Crystal record: Bi3SbS6 (Cmc21)

The starting structure is a calculated one from the Alexandria database (agm003575827).

How was it computed?
Structure relaxed by HSE06 in the program VASP. Relaxed separately: r2SCAN (VASP) and the machine-learned potential PET-MAD-S 1.6.

Computing times, on virtual CPUs of a shared Intel Xeon server
Method | k-points | One run
HSE06 (VASP) | 2×2×2 | 15 min on 16 CPUs
r2SCAN (VASP) | 3×3×3 | 4.7 min on 4 CPUs
r2SCAN+D3(BJ) (VASP) | 3×3×3 | 12 min on 2 CPUs
sX-LDA (VASP) | 2×2×2 | 12 min on 16 CPUs
PET-MAD-S 1.6 | n/a | under 1 s on 1 CPU
One run is the wall time to compute the 20-atom cell from scratch, at fixed geometry with those k-points, plus any analysis of its bands, orbitals and charges, which differs between methods. Semilocal runs correct the energies, forces and stresses of HSE06 (VASP) for a coarse k-mesh, and a single run's time leaves them out.

Spin-orbit coupling is left out of the properties listed below, though the crystal holds Bi and Sb. The formation energy's elemental references include the S8 molecule. The HSE06 k-mesh is coarse, which can put its gap about 0.1 eV off.

What does the calculation predict?
Property | HSE06 | r2SCAN | PET-MAD-S 1.6
Band gap (eV) | 1.87 | 1.49 | n/a
Formation energy (eV/atom) | −0.231 | −0.316 | −0.349
Volume per atom (Å³) | 27.17 | 27.05 | 27.32
Harmonic-mean hole mass (m_e) | n/a | 1.10 | n/a

In HSE06 the gap is indirect. N12 in the program VASP disagrees on the harmonic-mean hole mass, giving 1.51 m_e. PBEsol in the program VASP disagrees on the band gap, giving 0.96 eV.

What has been measured?
A sample of this composition has been made, with a cell that fits Pnma (Kun et al., 2019).

What is known of its stability?
At 0 K, PET-MAD-S 1.6 finds it unstable, with imaginary vibration at the zone centre (down to 26i cm⁻¹).

Where are the atoms?
data_Bi3SbS6
_symmetry_space_group_name_H-M 'Cmc21'
_symmetry_Int_Tables_number 36
_cell_length_a 10.968
_cell_length_b 14.189
_cell_length_c 6.983
_cell_angle_alpha 90
_cell_angle_beta 90
_cell_angle_gamma 90
loop_
_atom_site_label
_atom_site_fract_x
_atom_site_fract_y
_atom_site_fract_z
S1 0 0.7351 0.2873
S2 0 0.469 0.1536
S3 0.1585 0.2403 0.2518
S4 0.1751 0.0293 0.7712
Sb1 0 0.3304 0.4198
Bi1 0 0.1103 0.9812
Bi2 0.3043 0.1141 0.4972